Relaxed structures: Sc2S3

In Sc2S3, one S atom in 24 (site 1 of 2) was replaced by As, Te or Bi. All runs used one cell of 40 atoms, in which the atoms and the lattice relaxed.

As substituting for S (site 1 of 2) in Sc2S3 (Fddd), 1 in 24, relaxed in r2SCAN:
40
Lattice="-7.3785 0 0 0 10.4927 0.0137 0 -5.2608 -11.0978" pbc="T T T"
Sc -5.539 -2.636 -11.035
Sc -1.853 2.608 -11.048
S -3.637 -2.7 -9.3
S -0.061 -2.581 -9.307
S -7.328 2.545 -9.314
S -3.746 2.672 -9.311
Sc -0.008 -0.02 -9.241
Sc -3.687 5.234 -9.233
Sc -1.846 -2.634 -7.399
Sc -5.547 2.604 -7.448
S -1.778 -0.085 -7.34
S -5.612 0.044 -7.343
S -5.483 5.166 -7.335
S -1.899 5.305 -7.331
Sc -3.71 -0.052 -5.608
Sc -0.004 5.251 -5.59
S -3.626 -2.63 -5.549
S -0.065 -2.63 -5.549
Sc -0.004 -0.02 -5.494
S -7.29 2.616 -5.542
As -3.581 2.616 -5.542
Sc -3.71 5.284 -5.476
S -1.899 -0.074 -3.753
S -5.483 0.066 -3.75
S -5.612 5.188 -3.741
S -1.778 5.317 -3.744
Sc -1.846 7.866 -3.685
Sc -5.547 2.628 -3.636
Sc -3.687 -0.002 -1.851
S -3.746 2.56 -1.773
S -7.328 2.686 -1.77
Sc -0.008 5.252 -1.843
S -0.061 7.813 -1.777
S -3.637 7.931 -1.784
S -5.467 0 0
S -1.912 0 0
Sc -1.853 2.624 -0.036
S -5.604 5.246 0.007
S -1.79 5.246 0.007
Sc -5.539 7.868 -0.05

As substituting for S (site 1 of 2) in Sc2S3 (Fddd), 1 in 24, relaxed in PBEsol:
40
Lattice="-7.2724 0 0 0 10.3491 -0.0021 0 -5.1724 -10.9457" pbc="T T T"
Sc -5.459 -2.584 -10.901
Sc -1.824 2.589 -10.916
S -3.599 -2.627 -9.16
S -0.044 -2.545 -9.165
S -7.235 2.545 -9.175
S -3.674 2.636 -9.177
Sc -0.009 -0.002 -9.119
Sc -3.637 5.179 -9.122
Sc -1.821 -2.585 -7.301
S -5.514 0.042 -7.259
S -1.771 -0.049 -7.255
Sc -5.458 2.585 -7.343
S -5.424 5.129 -7.266
S -1.858 5.23 -7.265
S -3.599 -2.586 -5.473
S -0.044 -2.586 -5.473
Sc -3.66 -0.046 -5.517
S -7.22 2.588 -5.474
As -3.487 2.588 -5.474
Sc -0.006 5.187 -5.519
Sc -0.006 -0.011 -5.429
Sc -3.66 5.223 -5.431
S -1.858 -0.054 -3.683
S -5.424 0.048 -3.682
S -5.514 5.135 -3.689
S -1.771 5.226 -3.693
Sc -5.458 2.592 -3.605
Sc -1.821 7.761 -3.646
Sc -3.637 -0.002 -1.825
S -3.674 2.541 -1.771
S -7.235 2.632 -1.772
Sc -0.009 5.178 -1.829
S -0.044 7.721 -1.782
S -3.599 7.804 -1.788
S -5.415 0 0
S -1.86 0 0
Sc -1.824 2.588 -0.032
S -5.501 5.175 -0.001
S -1.787 5.175 -0.001
Sc -5.459 7.76 -0.046

Te substituting for S (site 1 of 2) in Sc2S3 (Fddd), 1 in 24, relaxed in r2SCAN:
40
Lattice="-7.4161 0 0 0 10.5801 -0.0065 0 -5.2832 -11.0767" pbc="T T T"
Sc -5.569 -2.638 -11.017
Sc -1.873 2.651 -11.034
S -3.654 -2.71 -9.288
S -0.066 -2.568 -9.303
S -7.373 2.573 -9.312
S -3.783 2.734 -9.317
Sc -0.016 0 -9.238
Sc -3.714 5.304 -9.239
Sc -1.828 -2.643 -7.404
Sc -5.601 2.652 -7.44
S -1.788 -0.102 -7.329
S -5.646 0.076 -7.333
S -5.515 5.226 -7.332
S -1.916 5.407 -7.337
Sc -3.744 -0.133 -5.601
Sc -0.006 5.306 -5.597
S -3.636 -2.642 -5.538
S -0.063 -2.642 -5.538
Sc -0.006 -0.009 -5.487
S -7.298 2.648 -5.542
Te -3.428 2.648 -5.542
Sc -3.744 5.43 -5.482
S -5.515 0.071 -3.752
S -1.788 5.399 -3.754
S -1.916 -0.11 -3.747
S -5.646 5.221 -3.75
Sc -1.828 7.94 -3.679
Sc -5.601 2.645 -3.643
Sc -3.714 -0.007 -1.844
S -3.783 2.563 -1.766
S -7.373 2.724 -1.771
Sc -0.016 5.297 -1.845
S -0.066 7.865 -1.78
S -3.654 8.007 -1.796
Sc -5.569 7.935 -0.066
S -5.499 0 0
S -1.934 0 0
Sc -1.873 2.646 -0.049
S -5.645 5.29 -0.003
S -1.801 5.29 -0.003

Te substituting for S (site 1 of 2) in Sc2S3 (Fddd), 1 in 24, relaxed in PBEsol:
40
Lattice="-7.3205 0 0 0 10.4379 -0.0072 0 -5.2113 -10.9296" pbc="T T T"
Sc -5.497 -2.601 -10.88
Sc -1.849 2.616 -10.895
S -0.051 -2.549 -9.165
S -7.288 2.555 -9.174
S -3.718 2.683 -9.174
S -3.62 -2.655 -9.15
Sc -0.017 0.001 -9.115
Sc -3.666 5.234 -9.117
Sc -1.81 -2.606 -7.306
Sc -5.527 2.617 -7.339
S -1.88 5.316 -7.255
S -1.78 -0.081 -7.245
S -5.561 0.062 -7.249
S -5.458 5.17 -7.249
S -3.611 -2.606 -5.465
S -0.044 -2.606 -5.465
Sc -3.698 -0.129 -5.519
S -7.228 2.613 -5.468
Te -3.341 2.613 -5.468
Sc -0.007 5.237 -5.517
Sc -0.007 -0.011 -5.42
Sc -3.698 5.356 -5.417
S -1.88 -0.09 -3.682
S -5.458 0.056 -3.688
S -5.561 5.164 -3.688
S -1.78 5.307 -3.692
Sc -5.527 2.61 -3.598
Sc -1.81 7.832 -3.631
Sc -3.666 -0.007 -1.82
S -3.718 2.544 -1.763
S -7.288 2.671 -1.763
Sc -0.017 5.226 -1.822
S -0.051 7.776 -1.772
S -3.62 7.882 -1.787
Sc -5.497 7.828 -0.057
S -5.449 0 0
S -1.887 0 0
Sc -1.849 2.61 -0.042
S -5.552 5.219 -0.004
S -1.801 5.219 -0.004

Bi substituting for S (site 1 of 2) in Sc2S3 (Fddd), 1 in 24, spin-polarized, relaxed in r2SCAN:
40
Lattice="-7.4085 0 0 0 10.6164 0.012 0 -5.3211 -11.0637" pbc="T T T"
Sc -5.568 -2.663 -11.009
Sc -1.879 2.638 -11.003
S -3.659 -2.741 -9.279
S -0.065 -2.599 -9.296
S -7.374 2.555 -9.287
S -3.772 2.729 -9.26
Sc -0.019 -0.031 -9.222
Sc -3.713 5.307 -9.211
Sc -1.838 -2.667 -7.396
Sc -5.631 2.644 -7.432
S -1.784 -0.126 -7.33
S -5.648 0.069 -7.322
S -5.512 5.213 -7.301
S -1.91 5.414 -7.318
Sc -3.756 -0.165 -5.606
Sc -0.009 5.337 -5.573
S -3.631 -2.661 -5.532
S -0.064 -2.661 -5.532
Sc -0.009 -0.042 -5.478
S -7.3 2.648 -5.526
Bi -3.211 2.648 -5.526
Sc -3.756 5.46 -5.446
S -5.512 0.082 -3.75
S -1.91 -0.118 -3.733
S -5.648 5.226 -3.729
S -1.784 5.421 -3.722
Sc -1.838 7.962 -3.655
Sc -5.631 2.651 -3.619
Sc -3.713 -0.011 -1.841
S -3.772 2.566 -1.792
S -7.374 2.74 -1.765
Sc -0.019 5.326 -1.83
S -0.065 7.894 -1.756
S -3.659 8.037 -1.773
S -5.495 0 0
S -1.935 0 0
Sc -1.879 2.657 -0.049
S -5.634 5.308 0.006
S -1.809 5.308 0.006
Sc -5.568 7.959 -0.043

Bi substituting for S (site 1 of 2) in Sc2S3 (Fddd), 1 in 24, spin-polarized, relaxed in PBEsol:
40
Lattice="-7.269 0 0 0 10.48 0.0082 0 -5.2489 -10.9442" pbc="T T T"
Sc -5.468 -2.624 -10.9
Sc -1.845 2.606 -10.908
S -3.612 -2.688 -9.156
S -0.046 -2.577 -9.175
S -7.256 2.541 -9.171
S -3.68 2.684 -9.154
Sc -0.021 -0.029 -9.124
Sc -3.639 5.242 -9.122
Sc -5.516 2.613 -7.375
Sc -1.815 -2.625 -7.313
S -1.766 -0.099 -7.261
S -5.517 0.064 -7.257
S -1.848 5.332 -7.265
S -5.421 5.156 -7.246
S -3.599 -2.624 -5.472
S -0.04 -2.624 -5.472
Sc -3.685 -0.162 -5.525
S -7.212 2.616 -5.468
Bi -3.11 2.616 -5.468
Sc -0.01 5.28 -5.507
Sc -0.01 -0.049 -5.429
Sc -3.685 5.393 -5.411
S -1.848 -0.101 -3.671
S -5.421 0.075 -3.69
S -5.517 5.167 -3.679
S -1.766 5.33 -3.675
Sc -5.516 2.619 -3.561
Sc -1.815 7.856 -3.623
Sc -3.639 -0.011 -1.814
S -3.68 2.547 -1.782
S -7.256 2.69 -1.765
Sc -0.021 5.26 -1.812
S -0.046 7.808 -1.761
S -3.612 7.919 -1.78
S -5.419 0 0
S -1.864 0 0
Sc -1.845 2.625 -0.028
S -5.501 5.24 0.004
S -1.805 5.24 0.004
Sc -5.468 7.855 -0.036
